Relaxed structures: WMo3O12

Sheets with different numbers of (001) layers were taken from layered WMo3O12, stacked as in the bulk. Indices refer to the conventional cell of the ordered crystal (Amm2). Each sheet stands free in vacuum, and its atoms and in-plane lattice relaxed.

WMo3O12 (Amm2), relaxed in r2SCAN+rVV10 (VASP):
{"group": "Amm2", "cell": {"a": 7.48, "b": 3.754, "c": 13.926}, "sites": [["Mo", "2a", 0, 0, 0.8934], ["Mo", "4c", 0.2496, 0, 0.1067], ["O", "2a", 0, 0, 0.0696], ["O", "2a", 0, 0, 0.4142], ["O", "2a", 0, 0, 0.7737], ["O", "2b", 0.5, 0, 0.0682], ["O", "2b", 0.5, 0, 0.4156], ["O", "2b", 0.5, 0, 0.7725], ["O", "4c", 0.2487, 0, 0.2264], ["O", "4c", 0.2495, 0, 0.9303], ["O", "4c", 0.2499, 0, 0.5857], ["W", "2b", 0.5, 0, 0.8946]]}

WMo3O12 (Amm2), relaxed in LDA (SIESTA):
{"group": "Amm2", "cell": {"a": 7.453, "b": 3.736, "c": 13.61}, "sites": [["Mo", "2a", 0, 0, 0.8943], ["Mo", "4c", 0.2497, 0, 0.1062], ["O", "2a", 0, 0, 0.0682], ["O", "2a", 0, 0, 0.4153], ["O", "2a", 0, 0, 0.7707], ["O", "2b", 0.5, 0, 0.0679], ["O", "2b", 0.5, 0, 0.4158], ["O", "2b", 0.5, 0, 0.7694], ["O", "4c", 0.2481, 0, 0.2298], ["O", "4c", 0.2498, 0, 0.5849], ["O", "4c", 0.2502, 0, 0.931], ["W", "2b", 0.5, 0, 0.8945]]}

A sheet of WMo3O12 (Amm2), 1 layer, relaxed in r2SCAN+rVV10 (VASP):
16
Lattice="7.4398 0 0 0 3.7489 0 0 0 19.3576" pbc="T T F"
O 0 0 6.502
O 3.72 0 6.498
Mo 0 0 8.165
W 3.72 0 8.193
O 0 1.874 8.468
O 3.72 1.874 8.501
O 1.852 0 8.71
O 5.587 0 8.71
O 3.72 0 10.645
O 0 0 10.688
O 1.862 1.874 10.9
O 5.578 1.874 10.9
Mo 1.86 0 11.195
Mo 5.58 0 11.195
O 1.882 0 12.861
O 5.558 0 12.861

A sheet of WMo3O12 (Amm2), 1 layer, relaxed in LDA (SIESTA):
16
Lattice="7.4246 0 0 0 3.7304 0 0 0 19.3576" pbc="T T F"
O 0 0 6.546
O 3.712 0 6.538
Mo 0 0 8.223
W 3.712 0 8.233
O 0 1.865 8.522
O 3.712 1.865 8.537
O 1.855 0 8.739
O 5.57 0 8.739
O 0 0 10.639
O 3.712 0 10.62
O 1.855 1.865 10.852
O 5.569 1.865 10.852
Mo 1.855 0 11.149
Mo 5.57 0 11.149
O 1.867 0 12.828
O 5.557 0 12.828

A sheet of WMo3O12 (Amm2), 2 layers, relaxed in r2SCAN+rVV10 (VASP):
32
Lattice="7.4567 0 0 0 3.7513 0 0 0 26.5429" pbc="T T F"
O 0 0 6.577
O 3.728 0 6.569
Mo 0 0 8.24
W 3.728 0 8.265
O 0 1.876 8.538
O 3.728 1.876 8.57
O 1.858 0 8.778
O 5.599 0 8.778
O 0 0 10.73
O 3.728 0 10.715
O 1.864 1.876 10.954
O 5.593 1.876 10.954
Mo 1.861 0 11.245
Mo 5.596 0 11.245
O 1.853 0 12.914
O 5.604 0 12.914
O 0 1.876 13.641
O 3.728 1.876 13.626
Mo 0 1.876 15.306
W 3.728 1.876 15.324
O 0 0 15.606
O 3.728 0 15.626
O 1.859 1.876 15.838
O 5.598 1.876 15.838
O 0 1.876 17.804
O 3.728 1.876 17.761
O 1.866 0 18.016
O 5.591 0 18.016
Mo 1.864 1.876 18.307
Mo 5.592 1.876 18.307
O 1.887 1.876 19.973
O 5.57 1.876 19.973

A sheet of WMo3O12 (Amm2), 2 layers, relaxed in LDA (SIESTA):
32
Lattice="7.4391 0 0 0 3.733 0 0 0 26.5429" pbc="T T F"
O 0 0 6.734
O 3.72 0 6.723
Mo 0 0 8.411
W 3.72 0 8.418
O 0 1.866 8.705
O 3.72 1.866 8.72
O 1.86 0 8.923
O 5.579 0 8.923
O 0 0 10.805
O 3.72 0 10.805
O 1.857 1.866 11.024
O 5.582 1.866 11.024
Mo 1.857 0 11.321
Mo 5.582 0 11.321
O 1.844 0 13.002
O 5.595 0 13.002
O 3.72 1.866 13.547
O 0 1.866 13.566
Mo 0 1.866 15.248
W 3.72 1.866 15.249
O 0 0 15.54
O 3.72 0 15.543
O 1.861 1.866 15.749
O 5.578 1.866 15.749
O 0 1.866 17.636
O 3.72 1.866 17.613
O 1.859 0 17.854
O 5.58 0 17.854
Mo 1.859 1.866 18.146
Mo 5.58 1.866 18.146
O 1.874 1.866 19.824
O 5.566 1.866 19.824
